Crystal record: C5FeTe5 (C2/c)

This crystal was modelled from C5FeO5 (C2/c) by replacing O by Se, then replacing Se by Te.

How was it computed?
Structure relaxed by r2SCAN+rVV10 in our DFT code. Also run on that structure: the hybrid HSE06 (our DFT code). Relaxed separately: rVV10 (our DFT code).

Computing times, on virtual CPUs of a shared AMD EPYC server
Method | k-points | One run
r2SCAN+rVV10 (our DFT code) | 4×4×2 | 2.2 min on 2 CPUs
r2SCAN+rVV10 (VASP) | 4×4×2 | not given
rVV10 (our DFT code) | 4×4×2 | 96 s on 2 CPUs
MS-PBEl (VASP) | 4×4×2 | not given
mBJ (VASP) | 4×4×2 | not given
TPSSh (VASP) | 2×2×1 | not given
HSE06 (our DFT code) | 3×3×2 | 3.3 min on 4 CPUs
One run is the wall time to compute the 22-atom cell from scratch, at fixed geometry with those k-points, plus any analysis of its bands, orbitals and charges, which differs between methods. Semilocal runs correct the energies, forces and stresses of HSE06 (our DFT code) for a coarse k-mesh, and a single run's time leaves them out.

A machine-learned potential finds that this structure, once disturbed, distorts and gains at least 209 meV per atom. The properties listed below are for a state with no moment on Fe. Spin-orbit coupling is left out of the properties listed below, though the crystal holds Te. The formation energy's elemental references include diamond-cubic C. The HSE06 k-mesh is coarse, which can put its gap about 0.1 eV off.

Where are the atoms?
{"space_group": "C2/c (No. 15)", "abc_angstrom": [13.806, 7.986, 12.382], "angles": [90, 117.42, 90], "sites": [["C", "8f", 0.0922, 0.1472, 0.6874], ["C", "4e", 0, 0.0413, 0.25], ["C", "8f", 0.4256, 0.2036, 0.1168], ["Te", "8f", 0.1739, 0.0869, 0.6047], ["Te", "8f", 0.1468, 0.4065, 0.0375], ["Te", "4e", 0, 0.28, 0.25], ["Fe", "4e", 0, 0.1808, 0.75]]}

What is known of its stability?
At 0 K, rVV10 finds almost no stiffness against one strain. In r2SCAN+rVV10 it is unstable against its elements.

What does the calculation predict?
Property | r2SCAN+rVV10 | HSE06 | rVV10
Band gap (eV) | 0.67 | 1.03 | 0.46
Formation energy (eV/atom) | 1.396 | n/a | 1.270
Volume per atom (Å³) | 27.54 | n/a | 27.28
Harmonic-mean electron mass (m_e) | 2.025 | 1.863 | 2.387

In r2SCAN+rVV10 the gap is indirect; the valence edge is mainly Te p; the conduction edge is mainly C p and Fe d.